Crystal record: NiCu2Al3 (Cmmm)

NiCu2Al3 was modelled from PtCu2Al3 (Cmmm; itself made from AlCu by substitution) by replacing Pt by Ni.

Structure relaxed by r2SCAN in our DFT code. Relaxed separately: PBEsol (our DFT code).

Computing times, on virtual CPUs of a shared AMD EPYC server
Method | k-points | One run
r2SCAN (our DFT code) | 10×10×11 | 66 s on 1 CPU
PBEsol (our DFT code) | 10×10×11 | 38 s on 1 CPU
SCAN (GPAW) | 10×10×11 | not given
HSE06 (our DFT code) | 8×8×9 | 51 s on 4 CPUs
PBEsol+DMFT (w2dynamics) | 12×10×10 | not given
One run is the wall time to compute the 6-atom cell from scratch, at fixed geometry with those k-points, plus any analysis of its bands, orbitals and charges, which differs between methods. DMFT's k-points and times are for primitive cells, which can have fewer atoms, and one run covers its bands and all the iterations of its loop.

In a related crystal, the Drude plasma energy (mean over directions) still moved with a finer grid through the Fermi surface. The properties listed below are for a state with no moment on Ni. The plasma energy is the unscreened one, from the bands' slopes on the Fermi surface, which was sampled on a fine grid of its own, and not on the k-mesh. It is not the plasmon's energy, which is shifted by transitions between bands. Among metals that have been measured, Drude fits to optical data mostly come within 10% of such values for simple and noble metals. They are up to about 40% lower for transition metals and their compounds, and lower still for strongly correlated ones. The mean over directions is a root mean square. The resistivity is only the part that phonons cause in a perfect, ordered crystal, by the Boltzmann equation with harmonic phonons and no thermal expansion. In tests, half of 74 compounds measured 1.1 to 2 times r2SCAN's value, or 1.2 to 2.1 times PBEsol's, in part from their defects. A quarter measured more, carbides often several times as much, and a few about a third less than was computed. The mean over directions is the inverse of the mean conductivity, and is near a polycrystal's value.

Property | Method and value
Formation energy (eV/atom) | r2SCAN gives −0.383, PBEsol gives −0.370
Volume per atom (Å³) | r2SCAN gives 12.45, PBEsol gives 12.42
Resistivity from phonons at 300 K (mean over directions), in μΩ cm | r2SCAN gives 5.96, PBEsol gives 6.97
Drude plasma energy (mean over directions), in eV | r2SCAN gives 6.70, PBEsol gives 6.65

It has no band gap in r2SCAN. It has none in HSE06 either. The force field EAM has no result, as it relaxes the crystal to another structure. Dynamical mean-field theory (PBEsol+DMFT in w2dynamics; U = 8.5 eV and J = 0.93 eV on Ni d) describes the paramagnet at 600 K. Such results depend on U and J. The paramagnet is a Fermi liquid. It has a mass enhancement of 1.0 and no large unscreened d moment.

At 0 K, r2SCAN finds no imaginary vibration in a supercell of 384 atoms, though the machine-learned potential MACE-MPA-0 finds almost no stiffness against one strain.

data_NiCu2Al3
_symmetry_space_group_name_H-M 'Cmmm'
_symmetry_Int_Tables_number 65
_cell_length_a 4.113
_cell_length_b 12.344
_cell_length_c 2.942
_cell_angle_alpha 90
_cell_angle_beta 90
_cell_angle_gamma 90
loop_
_atom_site_label
_atom_site_fract_x
_atom_site_fract_y
_atom_site_fract_z
Al1 0 0.1617 0
Al2 0 0.5 0
Cu1 0 0.331 0.5
Ni1 0 0 0.5